Crystal record: Na3LiFe4O8 (P1)

Na3LiFe4O8 was built from NaGaO2 (Pna21) by replacing 25% of the Na by Li in an ordered pattern, then replacing Ga by Fe.

Method
PBE: plane-wave DFT (our DFT code), gave the structure
PBE+U: local-orbital DFT (SIESTA; U = 3.5 eV on Fe 3d), at the PBE geometry
SevenNet-l3i5: machine-learned potential, relaxed for itself

Computing times, on virtual CPUs of a shared Intel Xeon (Granite Rapids) server
Method | k-points | One run
PBE (our DFT code) | 4×4×5 | 3.1 min on 4 CPUs
PBE+U (SIESTA) | 4×4×5 | not given
r2SCAN (our DFT code) | 4×4×5 | 3.5 min on 4 CPUs
SevenNet-l3i5 | n/a | 1.1 s on 1 CPU
One run is the wall time to compute the 16-atom cell from scratch, at fixed geometry with those k-points, plus any analysis of its bands, orbitals and charges, which differs between methods.

Bulk Na3LiFe4O8 was computed with parallel spins. At its relaxed geometry under PBE, the lower of two antiparallel starts ends about 540 meV per magnetic atom lower, so the moment, gap and stability given are not the ground state's.

Structure
The crystal is triclinic (P1). Its primitive cell in extended XYZ format, in Å:
16
Lattice="5.745 0.0245 0.0058 0.0327 7.0788 0.003 0.0057 0.0023 5.337" pbc="T T T"
O 2.388 4.183 0.786
O 3.163 2.891 3.458
O 0.241 0.683 3.465
O 5.618 6.318 0.787
O 5.132 2.507 0.434
O 2.256 1.103 0.408
O 3.544 5.952 3.049
O 0.675 4.696 3.368
Li 0.592 4.511 0.009
Na 2.427 0.867 2.742
Na 5.338 2.775 2.766
Na 3.379 6.156 0.077
Fe 0.393 0.895 0.017
Fe 5.403 6.181 2.687
Fe 2.441 4.445 2.68
Fe 3.262 2.674 0.012

Na has 4 O at 2.27 to 2.38 Å; Li has 4 O at 1.98 to 2.40 Å; Fe has 4 O at 1.88 to 1.93 Å.

Properties
Property | PBE | PBE+U | SevenNet-l3i5
Band gap (eV) | 0.28 | 1.62 | n/a
Formation energy (eV/atom) | −1.401 | n/a | n/a
Spin moment per atom (μB) | 1.25 | 1.25 | n/a
Volume per atom (Å³) | 13.56 | n/a | 13.69

The PBE gap is so narrow that the bands may be crossed or inverted.